Relaxed structures: ZrIr3

Films of ZrIr3 with (111) faces were cut to different thicknesses. Each has the bulk's composition, and bare surfaces. The in-plane lattice was held at the bulk's, and all atoms relaxed.

The (111) surface of ZrIr3 (Pm-3m), 4.6 Å film, relaxed in PBE (VASP):
8
Lattice="5.6254 0 0 -2.8127 4.8718 0 0 0 15.2966" pbc="T T F"
Zr 0 3.248 6.436
Ir 1.475 0.852 6.616
Ir 4.151 0.852 6.616
Ir 2.813 3.169 6.616
Ir 0 1.703 8.68
Ir -1.338 4.02 8.68
Ir 1.338 4.02 8.68
Zr 2.813 1.624 8.861
